Relaxed structures: MnCoGe

Biaxial strain was applied to MnCoGe in the (0001) plane. Positive strain is tensile. Indices refer to the conventional cell of the ordered crystal (P63/mmc). The atoms and the rest of the lattice relaxed, so that the only stress is the imposed one.

MnCoGe (P63/mmc), -2% biaxial strain in the (0001) plane, spin-polarized, relaxed in PBEsol (VASP):
{"group": "P6_3/mmc", "cell": {"a": 3.942, "c": 5.076}, "sites": [["Co", "2d", "1/3", "2/3", 0.75], ["Ge", "2c", "1/3", "2/3", 0.25], ["Mn", "2a", 0, 0, 0]]}

MnCoGe (P63/mmc), -1% biaxial strain in the (0001) plane, spin-polarized, relaxed in PBEsol (VASP):
{"group": "P6_3/mmc", "cell": {"a": 3.982, "c": 5.048}, "sites": [["Co", "2d", "1/3", "2/3", 0.75], ["Ge", "2c", "1/3", "2/3", 0.25], ["Mn", "2a", 0, 0, 0]]}

MnCoGe (P63/mmc), +1% biaxial strain in the (0001) plane, spin-polarized, relaxed in PBEsol (VASP):
{"group": "P6_3/mmc", "cell": {"a": 4.063, "c": 4.998}, "sites": [["Co", "2d", "1/3", "2/3", 0.75], ["Ge", "2c", "1/3", "2/3", 0.25], ["Mn", "2a", 0, 0, 0]]}

MnCoGe (P63/mmc), +2% biaxial strain in the (0001) plane, spin-polarized, relaxed in PBEsol (VASP):
{"group": "P6_3/mmc", "cell": {"a": 4.103, "c": 4.976}, "sites": [["Co", "2d", "1/3", "2/3", 0.75], ["Ge", "2c", "1/3", "2/3", 0.25], ["Mn", "2a", 0, 0, 0]]}

MnCoGe (P63/mmc), +2% biaxial strain in the (0001) plane, spin-polarized, relaxed in r2SCAN (VASP) (doubtful):
{"group": "P6_3/mmc", "cell": {"a": 4.149, "c": 5.265}, "sites": [["Co", "2d", "1/3", "2/3", 0.75], ["Ge", "2c", "1/3", "2/3", 0.25], ["Mn", "2a", 0, 0, 0]]}

MnCoGe (P63/mmc), +2% biaxial strain in the (0001) plane, other dimensions held, spin-polarized, relaxed in PBEsol (VASP):
{"group": "P6_3/mmc", "cell": {"a": 4.103, "c": 5.022}, "sites": [["Co", "2d", "1/3", "2/3", 0.75], ["Ge", "2c", "1/3", "2/3", 0.25], ["Mn", "2a", 0, 0, 0]]}
